NdFe2Hg4 (Pmn21)

The starting structure is that of NdRh2Sn4 (Pnma), with Rh replaced by Fe, and Sn replaced by Hg.

VASP relaxed the atoms and the lattice in PBE, with PBE PAW potentials (Fe_pv, Nd_3, Hg), a 520 eV cutoff, Gaussian smearing of 0.1 eV and 2×6×4 k-points along the computed cell's own vectors. The spins are collinear and spin–orbit coupling is left out, so no moment has an orbital part. An atom's moment is the part within a sphere round it, so the atoms' moments needn't add up to the cell's. In a test, such moments on V to Ni lay typically 0.2 to 0.4 μB from measured ordered moments. In a test, a search of spin orders like the one below ended with antiparallel spins for three in four known antiferromagnets, and with parallel ones for seven in eight ferromagnets.

Computing times, on virtual CPUs of a shared server
Method | k-points | Work | Runs | Total CPU time
PBE (VASP) | 2×6×4 | 1 cell of 28 atoms, relaxed | 19 | 63 h
A total includes any relaxation, mostly from another method's geometry, and further runs for band edges, spin states, other properties or references, whose cells and meshes can differ.

The relaxed crystal lies within 0.1 Å of the higher symmetry Pnma. In a test of crystals so near a higher symmetry, about one in twenty had stopped over 1 meV per atom short of its minimum. The 4f electrons of Nd are frozen in the core, as in Nd³⁺, so no computed moment includes theirs. By Hund's rules the free ion has 3.27 μB, from spin and orbit together, and a crystal's field can lower that. The PBE formation energy is against the pure elements, each relaxed by the same method, and has no fitted corrections. In a test on known compounds, such values lay typically 0.05 eV per atom from measured enthalpies, and over 0.18 in one case of ten.

The crystal is orthorhombic (Pmn21). Its 28-atom cell in JSON:
{"lattice_angstrom": [[18.5129, 0.0, 0.0], [0.0, 4.7868, 0.0], [0.0, 0.0, 6.8277]], "species": ["Fe", "Fe", "Fe", "Fe", "Fe", "Fe", "Fe", "Fe", "Nd", "Nd", "Nd", "Nd", "Hg", "Hg", "Hg", "Hg", "Hg", "Hg", "Hg", "Hg", "Hg", "Hg", "Hg", "Hg", "Hg", "Hg", "Hg", "Hg"], "fractional": [[0.79, 0.25, 0.5871], [0.036, 0.25, 0.7872], [0.464, 0.75, 0.2872], [0.2877, 0.25, 0.914], [0.5374, 0.25, 0.7142], [0.9626, 0.75, 0.2142], [0.71, 0.75, 0.0871], [0.2123, 0.75, 0.414], [0.8691, 0.25, 0.0262], [0.1309, 0.75, 0.9729], [0.6309, 0.75, 0.5262], [0.3691, 0.25, 0.4729], [0.2063, 0.25, 0.2324], [0.5702, 0.75, 0.0058], [0.8241, 0.75, 0.3411], [0.0394, 0.25, 0.1878], [0.3254, 0.75, 0.1591], [0.9298, 0.25, 0.5058], [0.9606, 0.75, 0.811], [0.5394, 0.25, 0.311], [0.1746, 0.25, 0.6591], [0.0714, 0.75, 0.4908], [0.7936, 0.75, 0.7704], [0.4286, 0.25, 0.9908], [0.2937, 0.75, 0.7324], [0.4606, 0.75, 0.6878], [0.7064, 0.25, 0.2704], [0.6759, 0.25, 0.8411]]}

Spin moments in μB, without the 4f electrons of Nd, in the same order of atoms:
PBE: 2.77 2.74 2.74 −2.80 2.75 2.75 2.77 −2.80 −0.16 −0.06 −0.16 −0.06 0.03 −0.01 −0.02 −0.02 0.00 −0.01 −0.02 −0.02 0.00 0.00 −0.02 0.00 0.03 −0.02 −0.02 −0.02

Net spin moment of the 28-atom cell, without the 4f electrons of Nd: PBE gives 10.15 μB
Formation energy: PBE gives 0.168 eV/atom
Volume: PBE gives 21.61 Å³ per atom

In PBE the state given has antiparallel spins that don't cancel, and no gap or one of under 0.1 eV. Its spins started with sizes of 3 μB on Fe. The crystal was first relaxed from a start with parallel spins, and two other patterns of signs were then tried at that geometry. The lower lay 6 meV per atom of Fe below the first state, so it was relaxed in its turn and is the one given. The first had parallel spins, with a net moment of 20.69 μB for this cell. So small a difference leaves the true order open. The relaxation kept the symmetry of the atoms and their starting spins. Any distortions of under 0.02 Å were then averaged out. The crystal started in the space group Pnma and ended in Pmn21. That change may belong to this one state at 0 K, and need not be seen in a sample.

As the formation energy is positive, the crystal is unstable against its elements in this method.